Tetragonal Mn3IrC from first principles

This crystal was modelled from Mn3IrN (Pm-3m) by replacing N by C.

The geometry is from PBE (VASP, 520 eV cutoff) under symmetry constraints. Single-point runs followed with r2SCAN (VASP).

Computing times, on virtual CPUs of a shared server
Method | k-points | One run
PBE (VASP) | 8×8×4 | 3 min on 4 CPUs
r2SCAN (VASP) | 8×8×4 | 5.5 min on 4 CPUs
One run is the wall time to compute the 10-atom cell from scratch, at fixed geometry with those k-points, plus any analysis of its bands, orbitals and charges, which differs between methods.

A machine-learned potential finds that this structure, once disturbed, distorts and gains at least 6 meV per atom. The density of states is a broadened average over interpolated bands, and can be 20% or more from the value at the Fermi level itself. The formation energy's elemental references include diamond-cubic C and antiferromagnetic fcc Mn. The spins were started antiparallel, and another order may lie lower.

data_Mn3IrC
_symmetry_space_group_name_H-M 'P-4m2'
_symmetry_Int_Tables_number 115
_cell_length_a 3.836
_cell_length_b 3.836
_cell_length_c 3.881
_cell_angle_alpha 90
_cell_angle_beta 90
_cell_angle_gamma 90
loop_
_atom_site_label
_atom_site_fract_x
_atom_site_fract_y
_atom_site_fract_z
C1 0.5 0.5 0.5
Mn1 0 0.5 0.4664
Mn2 0.5 0.5 0
Ir1 0 0 0

Method | Formation energy (eV/atom) | Volume per atom (Å³) | Density of states within 0.4 eV of E_F (states/eV per atom)
PBE | −0.108 | 11.42 | 0.76
r2SCAN | n/a | n/a | 0.51

It has no band gap in PBE, and the states at the Fermi level are mainly Mn d and Ir d.